Relaxed structures: RbK3Ag2Sb2

One point defect at a time was put into RbK3Ag2Sb2: K vacancy (site 3 of 3); Sb-on-Ag antisite. The perfect cell has 32 atoms. Its lattice was held, and the atoms relaxed.

RbK3Ag2Sb2 (Pm), relaxed in r2SCAN+D3(BJ):
{"group": "Pm", "cell": {"a": 6.556, "b": 6.254, "c": 6.832, "beta": 103.41}, "sites": [["Ag", "2c", 0.4753, 0.2507, 0.8238], ["K", "1a", 0.6638, 0, 0.3396], ["K", "1b", 0.2927, 0.5, 0.31], ["K", "1b", 0.9452, 0.5, 0.6464], ["Rb", "1a", 0.0124, 0, 0.0022], ["Sb", "1a", 0.221, 0, 0.5525], ["Sb", "1b", 0.7339, 0.5, 0.0929]]}

A neutral K vacancy (site 3 of 3) in RbK3Ag2Sb2 (Pm), 32-atom cell, spin-polarized, relaxed in r2SCAN:
31
Lattice="5.0047 -6.3245 6.7213 -5.0047 -6.3245 -6.7213 8.2654 0 -6.7098" pbc="T T T"
K 0.443 -6.347 -11.018
Sb 3.913 -6.211 -9.639
Ag 5.137 -7.747 -7.767
Ag 5.07 -4.677 -7.794
Rb 1.712 -6.31 -6.723
Sb 6.298 -9.487 -6.066
Sb 6.255 -3.162 -5.942
K 9.693 -9.487 -4.679
K 3.013 -9.487 -4.64
K -1.254 -6.506 -4.569
K 2.996 -3.162 -4.542
K 5.448 -6.301 -4.296
Sb 2.059 -6.39 -2.994
Sb 8.918 -6.438 -2.918
K 7.638 -3.162 -2.743
K 6.899 -9.487 -2.351
K 0.019 -3.162 -2.397
K 0.065 -9.487 -2.325
Ag 3.44 -4.801 -1.334
Ag 3.44 -1.524 -1.334
Ag 3.371 -11.043 -1.2
Ag 3.371 -7.931 -1.2
Ag 10.075 -7.972 -1.072
Ag 10.141 -4.902 -1.045
Rb 6.717 -6.339 -0.001
Rb 0.12 -6.143 0.156
Rb 0.12 -0.181 0.156
Sb 4.809 -3.162 0.271
Sb 4.68 -9.487 0.572
K 3.75 -6.143 2.152
Sb 7.064 -6.259 3.727

A neutral K vacancy (site 3 of 3) in RbK3Ag2Sb2 (Pm), 32-atom cell, spin-polarized, relaxed in PBEsol:
31
Lattice="4.9394 -6.2432 6.6097 -4.9394 -6.2432 -6.6097 8.2134 0 -6.64" pbc="T T T"
K 0.456 -6.274 -10.87
Sb 3.862 -6.137 -9.531
Ag 5.11 -7.62 -7.669
Ag 5.071 -4.635 -7.719
Rb 1.696 -6.229 -6.631
Sb 6.292 -9.365 -6.033
Sb 6.234 -3.122 -5.888
K 3.03 -9.365 -4.605
K 9.651 -9.365 -4.623
K -1.26 -6.462 -4.484
K 3.006 -3.122 -4.496
K 5.395 -6.213 -4.26
Sb 2.056 -6.302 -2.972
Sb 8.801 -6.35 -2.921
K 7.469 -3.122 -2.634
K 0.066 -3.122 -2.362
K 0.133 -9.365 -2.292
K 6.817 -9.365 -2.326
Ag 3.42 -4.725 -1.315
Ag 3.42 -1.518 -1.315
Ag 3.352 -10.908 -1.189
Ag 3.352 -7.822 -1.189
Ag 10.011 -7.852 -1.11
Ag 10.049 -4.867 -1.059
Rb 6.636 -6.258 -0.021
Rb 0.132 -6.069 0.134
Rb 0.132 -0.174 0.134
Sb 4.812 -3.122 0.266
Sb 4.642 -9.365 0.57
K 3.679 -6.025 2.126
Sb 6.995 -6.184 3.638

A neutral K vacancy (site 3 of 3) in RbK3Ag2Sb2 (Pm), 32-atom cell, spin-polarized, relaxed in r2SCAN+D3(BJ):
31
Lattice="4.9555 -6.2537 6.6573 -4.9555 -6.2537 -6.6573 8.1571 0 -6.6258" pbc="T T T"
K 0.423 -6.266 -10.898
Sb 3.834 -6.161 -9.541
Ag 5.062 -7.687 -7.677
Ag 5.014 -4.636 -7.712
Rb 1.678 -6.233 -6.643
Sb 6.255 -9.381 -5.965
Sb 6.194 -3.127 -5.861
K 2.982 -9.381 -4.6
K 9.58 -9.381 -4.608
K -1.251 -6.44 -4.518
K 2.955 -3.127 -4.515
K 5.378 -6.241 -4.241
Sb 2.024 -6.31 -2.983
Sb 8.79 -6.347 -2.883
K 7.417 -3.127 -2.613
K 0.035 -3.127 -2.373
K 0.041 -9.381 -2.346
K 6.796 -9.381 -2.314
Ag 3.408 -4.73 -1.322
Ag 3.408 -1.524 -1.322
Ag 3.331 -10.92 -1.189
Ag 3.331 -7.841 -1.189
Ag 9.97 -7.871 -1.055
Ag 10.017 -4.82 -1.019
Rb 6.633 -6.274 0.014
Rb 0.141 -6.085 0.148
Rb 0.141 -0.168 0.148
Sb 4.765 -3.127 0.318
Sb 4.634 -9.381 0.594
K 3.704 -6.067 2.139
Sb 6.979 -6.197 3.674

A neutral Sb-on-Ag antisite in RbK3Ag2Sb2 (Pm), 32-atom cell, relaxed in r2SCAN:
32
Lattice="5.0047 -6.3245 6.7213 -5.0047 -6.3245 -6.7213 8.2654 0 -6.7098" pbc="T T T"
Sb 3.875 -6.409 -9.644
Ag 5.059 -4.732 -7.894
Ag 5.12 -7.962 -7.82
Rb -4.854 -6.278 -6.694
Rb 1.648 -6.336 -6.707
Sb 6.327 -3.084 -6.172
Sb 6.459 -9.306 -5.83
K 3.082 -9.499 -4.677
K 9.784 -9.584 -4.559
K 9.711 -3.21 -4.63
K 3.063 -3.128 -4.619
K 5.506 -12.605 -4.501
K 5.348 -6.231 -4.473
K -1.133 -6.363 -4.446
Sb 8.543 -6.565 -3.136
Sb 2.183 -6.345 -3.009
K 6.882 -3.218 -2.356
K 0.275 -3.127 -2.391
K 0.205 -9.509 -2.334
K 6.758 -9.549 -2.275
Sb 10.286 -4.735 -1.365
Ag 3.444 -11.025 -1.155
Ag 3.425 -7.897 -1.163
Ag 10.027 -7.877 -1.246
Ag 3.437 -4.77 -1.205
Ag 3.46 -1.591 -1.199
Rb 0.075 -6.243 -0.074
Rb 6.716 -6.31 0.027
Sb 4.691 -3.19 0.585
Sb 4.691 -9.455 0.659
K 3.773 -6.283 2.395
Sb 7.27 -6.293 3.733

A neutral Sb-on-Ag antisite in RbK3Ag2Sb2 (Pm), 32-atom cell, relaxed in PBEsol:
32
Lattice="4.9394 -6.2432 6.6097 -4.9394 -6.2432 -6.6097 8.2134 0 -6.64" pbc="T T T"
Sb 3.862 -6.333 -9.529
Ag 5.038 -4.672 -7.797
Ag 5.101 -7.867 -7.724
Rb 1.659 -6.259 -6.623
Rb -4.793 -6.199 -6.591
Sb 6.302 -3.039 -6.095
Sb 6.433 -9.18 -5.746
K 3.089 -9.373 -4.606
K 9.656 -3.168 -4.609
K 3.066 -3.086 -4.566
K 9.729 -9.457 -4.533
K 5.455 -12.442 -4.439
K -1.127 -6.281 -4.379
K 5.296 -6.151 -4.421
Sb 8.461 -6.484 -3.135
Sb 2.16 -6.261 -2.979
K 0.276 -3.085 -2.351
K 0.214 -9.383 -2.293
K 6.828 -3.175 -2.342
K 6.718 -9.424 -2.249
Sb 10.206 -4.679 -1.376
Ag 9.942 -7.769 -1.262
Ag 3.397 -7.796 -1.156
Ag 3.408 -4.704 -1.194
Ag 3.433 -1.569 -1.191
Ag 3.417 -10.89 -1.15
Rb 0.065 -6.164 -0.085
Rb 6.65 -6.229 -0.007
Sb 4.663 -9.336 0.64
Sb 4.666 -3.148 0.573
K 3.718 -6.209 2.339
Sb 7.175 -6.214 3.647

A neutral Sb-on-Ag antisite in RbK3Ag2Sb2 (Pm), 32-atom cell, relaxed in r2SCAN+D3(BJ):
32
Lattice="4.9555 -6.2537 6.6573 -4.9555 -6.2537 -6.6573 8.1571 0 -6.6258" pbc="T T T"
Sb 3.795 -6.339 -9.547
Ag 4.987 -4.678 -7.799
Ag 5.052 -7.864 -7.722
Rb 1.617 -6.27 -6.633
Rb -4.8 -6.2 -6.626
Sb 6.259 -3.046 -6.075
Sb 6.412 -9.184 -5.741
K 3.05 -9.399 -4.66
K 9.582 -3.185 -4.562
K 3.021 -3.091 -4.577
K 9.677 -9.486 -4.501
K 5.433 -12.454 -4.435
K -1.135 -6.295 -4.395
K 5.27 -6.148 -4.421
Sb 8.429 -6.503 -3.115
Sb 2.142 -6.28 -2.998
K 0.264 -3.091 -2.364
K 0.194 -9.397 -2.313
K 6.772 -3.185 -2.327
K 6.671 -9.457 -2.232
Sb 10.132 -4.679 -1.304
Ag 9.904 -7.795 -1.217
Ag 3.396 -4.719 -1.191
Ag 3.413 -1.574 -1.181
Ag 3.402 -10.899 -1.138
Ag 3.386 -7.813 -1.149
Rb 0.093 -6.158 -0.08
Rb 6.643 -6.24 0.032
Sb 4.64 -3.158 0.608
Sb 4.655 -9.349 0.679
K 3.733 -6.216 2.39
Sb 7.175 -6.22 3.686
